Relaxed structures: TiSi2O6

In TiSi2O6, every Si atom was replaced by C, Zr, Hf or Pb. Each began in the structure of TiSi2O6, and the atoms and the lattice relaxed within its symmetry.

TiZr2O6 (C222), relaxed in PBEsol (VASP):
{"group": "C222", "cell": {"a": 6.121, "b": 10.3, "c": 6.625}, "sites": [["O", "4h", 0, 0.2095, 0.5], ["O", "8l", 0.1694, 0.3979, 0.1578], ["Ti", "2b", 0, 0.5, 0], ["Zr", "4k", 0.25, 0.25, 0.328]]}
